Relaxed structures: Ga3Al5P8

In Ga3Al5P8, one P atom in 16 (site 5 of 6) was replaced by O, Si or As. All runs used one cell of 32 atoms, in which the atoms and the lattice relaxed.

Ga3Al5P8 (Amm2), relaxed in r2SCAN+D3(BJ):
{"group": "Amm2", "cell": {"a": 3.853, "b": 7.707, "c": 21.76}, "sites": [["Al", "2b", 0.5, 0, 0.1247], ["Al", "2b", 0.5, 0, 0.3751], ["Al", "2b", 0.5, 0, 0.8754], ["Al", "4d", 0, 0.2494, 0.7499], ["Ga", "2b", 0.5, 0, 0.6247], ["Ga", "4d", 0, 0.2498, 0.5001], ["P", "2a", 0, 0, 0.0624], ["P", "2a", 0, 0, 0.3124], ["P", "2a", 0, 0, 0.5625], ["P", "2a", 0, 0, 0.8128], ["P", "4e", 0.5, 0.2496, 0.4377], ["P", "4e", 0.5, 0.2498, 0.6873]]}

O substituting for P (site 5 of 6) in Ga3Al5P8 (Amm2), 1 in 16, relaxed in r2SCAN:
32
Lattice="7.6885 0 0 0 -7.6867 0 -3.8442 3.8434 -10.7912" pbc="T T T"
Ga 3.844 -1.909 -10.784
Ga 3.844 1.909 -10.784
P -1.876 -1.878 -9.498
P 1.876 -1.878 -9.498
P -1.876 1.878 -9.498
P 1.876 1.878 -9.498
Al -1.874 -3.843 -8.176
Al 1.874 -3.843 -8.176
Al -1.899 0 -8.073
Al 1.899 0 -8.073
P 3.844 -3.843 -6.843
P 0 -3.843 -6.75
P 0 0 -6.651
P 3.844 0 -6.742
Al 3.844 -5.738 -5.415
Al 3.844 -1.949 -5.415
Al 0 -5.713 -5.319
Al 0 -1.974 -5.319
P 1.963 -5.717 -3.992
P 5.725 -5.717 -3.992
P 1.963 -1.969 -3.992
P 5.725 -1.969 -3.992
Al 1.932 0 -2.701
Al 5.756 0 -2.701
Ga 2.064 -3.843 -2.536
Ga 5.625 -3.843 -2.536
P 3.844 0 -1.355
P 0 -3.843 -1.342
O 3.844 -3.843 -1.347
P 0 0 -1.347
Ga 3.844 -5.619 -0.157
Ga 3.844 -2.067 -0.157

O substituting for P (site 5 of 6) in Ga3Al5P8 (Amm2), 1 in 16, relaxed in PBEsol:
32
Lattice="7.6755 0 0 0 -7.6762 0 -3.8378 3.8381 -10.7617" pbc="T T T"
Ga 3.838 -1.905 -10.753
Ga 3.838 1.905 -10.753
P -1.869 -1.872 -9.476
P 1.869 -1.872 -9.476
P -1.869 1.872 -9.476
P 1.869 1.872 -9.476
Al -1.866 -3.838 -8.162
Al 1.866 -3.838 -8.162
Al -1.891 0 -8.046
Al 1.891 0 -8.046
P 3.838 -3.838 -6.837
P 0 -3.838 -6.732
P 3.838 0 -6.723
P 0 0 -6.619
Al 3.838 -5.725 -5.405
Al 3.838 -1.951 -5.405
Al 0 -5.7 -5.297
Al 0 -1.976 -5.297
P 1.963 -5.703 -3.978
P 5.712 -5.703 -3.978
P 1.963 -1.973 -3.978
P 5.712 -1.973 -3.978
Al 1.93 0 -2.696
Al 5.746 0 -2.696
Ga 2.063 -3.838 -2.522
Ga 5.612 -3.838 -2.522
P 0 -3.838 -1.339
O 3.838 -3.838 -1.345
P 0 0 -1.34
P 3.838 0 -1.347
Ga 3.838 -5.609 -0.163
Ga 3.838 -2.067 -0.163

O substituting for P (site 5 of 6) in Ga3Al5P8 (Amm2), 1 in 16, relaxed in HSE06:
32
Lattice="7.6914 0 0 0 -7.6779 0 -3.8457 3.839 -10.8103" pbc="T T T"
Ga 3.846 -1.908 -10.805
Ga 3.846 1.908 -10.805
P -1.878 -1.876 -9.511
P 1.878 -1.876 -9.511
P -1.878 1.876 -9.511
P 1.878 1.876 -9.511
Al -1.874 -3.839 -8.186
Al 1.874 -3.839 -8.186
Al -1.9 0 -8.085
Al 1.9 0 -8.085
P 3.846 -3.839 -6.855
P 0 -3.839 -6.76
P 3.846 0 -6.756
P 0 0 -6.668
Al 3.846 -5.732 -5.425
Al 3.846 -1.946 -5.425
Al 0 -5.709 -5.33
Al 0 -1.969 -5.33
P 1.963 -5.711 -4.005
P 5.728 -5.711 -4.005
P 1.963 -1.967 -4.005
P 5.728 -1.967 -4.005
Al 1.933 0 -2.714
Al 5.759 0 -2.714
Ga 2.065 -3.839 -2.535
Ga 5.626 -3.839 -2.535
P 0 0 -1.357
P 3.846 0 -1.365
P 0 -3.839 -1.346
O 3.846 -3.839 -1.332
Ga 3.846 -5.605 -0.151
Ga 3.846 -2.073 -0.151

Si substituting for P (site 5 of 6) in Ga3Al5P8 (Amm2), 1 in 16, spin-polarized, relaxed in r2SCAN:
32
Lattice="7.7097 0 0 0 -7.7267 0 -3.8549 3.8633 -11.0524" pbc="T T T"
Ga 0 -1.936 -11.009
Ga 0 1.936 -11.009
P -1.944 -1.947 -9.657
P 1.944 -1.947 -9.657
P -1.944 1.947 -9.657
P 1.944 1.947 -9.657
Al -1.946 -3.863 -8.269
Al 1.946 -3.863 -8.269
Al -1.939 0 -8.304
Al 1.939 0 -8.304
P 0 -3.863 -6.913
P 3.855 -3.863 -6.87
P 0 0 -6.947
P 3.855 0 -6.906
Al 0 -1.917 -5.556
Al 0 1.917 -5.556
Al 3.855 -1.923 -5.516
Al 3.855 1.923 -5.516
P 1.91 -5.813 -4.157
P 5.799 -5.813 -4.157
P 1.91 -1.914 -4.157
P 5.799 -1.914 -4.157
Ga 1.925 -3.863 -2.817
Ga 5.785 -3.863 -2.817
Al 1.926 0 -2.748
Al 5.784 0 -2.748
P 0 -3.863 -1.385
Si 3.855 -3.863 -1.372
P 0 0 -1.377
P 3.855 0 -1.366
Ga 0 -5.797 -0.007
Ga 0 -1.93 -0.007

Si substituting for P (site 5 of 6) in Ga3Al5P8 (Amm2), 1 in 16, spin-polarized, relaxed in PBEsol:
32
Lattice="7.6972 0 0 0 -7.7084 0 -3.8486 3.8542 -11.0307" pbc="T T T"
Ga 0 -1.93 -10.987
Ga 0 1.93 -10.987
P -1.942 -1.943 -9.643
P 1.942 -1.943 -9.643
P -1.942 1.943 -9.643
P 1.942 1.943 -9.643
Al -1.946 -3.854 -8.252
Al 1.946 -3.854 -8.252
Al -1.939 0 -8.291
Al 1.939 0 -8.291
P 0 -3.854 -6.902
P 3.849 -3.854 -6.852
P 0 0 -6.94
P 3.849 0 -6.891
Al 0 -1.91 -5.547
Al 3.849 -1.917 -5.499
Al 0 1.91 -5.547
Al 3.849 1.917 -5.499
P 1.905 -5.798 -4.145
P 5.792 -5.798 -4.145
P 1.905 -1.911 -4.145
P 5.792 -1.911 -4.145
Ga 1.921 -3.854 -2.805
Ga 5.776 -3.854 -2.805
Al 1.923 0 -2.74
Al 5.774 0 -2.74
P 0 -3.854 -1.386
Si 3.849 -3.854 -1.372
P 0 0 -1.371
P 3.849 0 -1.358
Ga 0 -5.781 -0.011
Ga 0 -1.928 -0.011

As substituting for P (site 5 of 6) in Ga3Al5P8 (Amm2), 1 in 16, relaxed in r2SCAN:
32
Lattice="7.7586 0 0 0 -7.7583 0 -3.8793 3.8792 -10.9493" pbc="T T T"
Ga 0 -1.981 -10.914
Ga 0 1.981 -10.914
P -1.951 -1.947 -9.573
P 1.951 -1.947 -9.573
P -1.951 1.947 -9.573
P 1.951 1.947 -9.573
Al -1.951 -3.879 -8.203
Al 1.951 -3.879 -8.203
Al -1.945 0 -8.22
Al 1.945 0 -8.22
P 0 0 -6.864
P 0 -3.879 -6.849
P 3.879 -3.879 -6.826
P 3.879 0 -6.841
Al 3.879 -5.82 -5.467
Al 0 -1.932 -5.49
Al 3.879 -1.939 -5.467
Al 0 1.932 -5.49
P 1.93 -5.829 -4.114
P 5.829 -5.829 -4.114
P 1.93 -1.929 -4.114
P 5.829 -1.929 -4.114
Ga 1.897 -3.879 -2.77
Ga 5.862 -3.879 -2.77
Al 1.936 0 -2.728
Al 5.822 0 -2.728
P 0 -3.879 -1.37
As 3.879 -3.879 -1.368
P 0 0 -1.366
P 3.879 0 -1.365
Ga 0 -5.82 -0.005
Ga 0 -1.938 -0.005

As substituting for P (site 5 of 6) in Ga3Al5P8 (Amm2), 1 in 16, relaxed in PBEsol:
32
Lattice="7.7466 0 0 0 -7.7463 0 -3.8733 3.8732 -10.9256" pbc="T T T"
Ga 0 -1.979 -10.889
Ga 0 1.979 -10.889
P -1.949 -1.944 -9.555
P 1.949 -1.944 -9.555
P -1.949 1.944 -9.555
P 1.949 1.944 -9.555
Al -1.949 -3.873 -8.186
Al 1.949 -3.873 -8.186
Al -1.943 0 -8.203
Al 1.943 0 -8.203
P 0 0 -6.851
P 0 -3.873 -6.836
P 3.873 -3.873 -6.81
P 3.873 0 -6.826
Al 3.873 -5.811 -5.453
Al 0 -1.929 -5.479
Al 3.873 -1.935 -5.453
Al 0 1.929 -5.479
P 1.926 -5.819 -4.103
P 5.82 -5.819 -4.103
P 1.926 -1.928 -4.103
P 5.82 -1.928 -4.103
Ga 1.892 -3.873 -2.764
Ga 5.854 -3.873 -2.764
Al 1.933 0 -2.722
Al 5.813 0 -2.722
P 0 -3.873 -1.366
As 3.873 -3.873 -1.365
P 0 0 -1.361
P 3.873 0 -1.36
Ga 0 -5.811 -0.006
Ga 0 -1.936 -0.006

As substituting for P (site 5 of 6) in Ga3Al5P8 (Amm2), 1 in 16, relaxed in r2SCAN+D3(BJ):
32
Lattice="7.7258 0 0 0 -7.7255 0 -3.8629 3.8627 -10.9021" pbc="T T T"
Ga 0 -1.973 -10.866
Ga 0 1.973 -10.866
P -1.943 -1.938 -9.532
P 1.943 -1.938 -9.532
P -1.943 1.938 -9.532
P 1.943 1.938 -9.532
Al -1.943 -3.863 -8.168
Al 1.943 -3.863 -8.168
Al -1.937 0 -8.185
Al 1.937 0 -8.185
P 0 -3.863 -6.82
P 3.863 -3.863 -6.796
P 0 0 -6.835
P 3.863 0 -6.812
Al 0 -1.924 -5.466
Al 0 1.924 -5.466
Al 3.863 -5.795 -5.443
Al 3.863 -1.93 -5.443
P 1.922 -5.804 -4.096
P 5.804 -5.804 -4.096
P 1.922 -1.921 -4.096
P 5.804 -1.921 -4.096
Ga 1.889 -3.863 -2.758
Ga 5.837 -3.863 -2.758
Al 1.928 0 -2.716
Al 5.798 0 -2.716
P 0 -3.863 -1.363
As 3.863 -3.863 -1.362
P 0 0 -1.36
P 3.863 0 -1.359
Ga 0 -5.796 -0.006
Ga 0 -1.93 -0.006

As substituting for P (site 5 of 6) in Ga3Al5P8 (Amm2), 1 in 16, relaxed in HSE06:
32
Lattice="7.7595 0 0 0 -7.759 0 -3.8797 3.8795 -10.9652" pbc="T T T"
Ga 0 -1.983 -10.927
Ga 0 1.983 -10.927
P -1.951 -1.948 -9.581
P 1.951 -1.948 -9.581
P -1.951 1.948 -9.581
P 1.951 1.948 -9.581
Al -1.951 -3.879 -8.209
Al 1.951 -3.879 -8.209
Al -1.945 0 -8.23
Al 1.945 0 -8.23
P 0 -3.879 -6.856
P 0 0 -6.876
P 3.88 0 -6.853
P 3.88 -3.879 -6.832
Al 0 -1.93 -5.5
Al 3.88 -1.936 -5.476
Al 0 1.93 -5.5
Al 3.88 1.936 -5.476
P 1.93 -5.833 -4.124
P 5.829 -5.833 -4.124
P 1.93 -1.926 -4.124
P 5.829 -1.926 -4.124
Ga 1.897 -3.879 -2.778
Ga 5.863 -3.879 -2.778
Al 1.937 0 -2.736
Al 5.823 0 -2.736
P 0 -3.879 -1.371
As 3.88 -3.879 -1.37
P 0 0 -1.373
P 3.88 0 -1.371
Ga 0 -5.822 -0.004
Ga 0 -1.937 -0.004
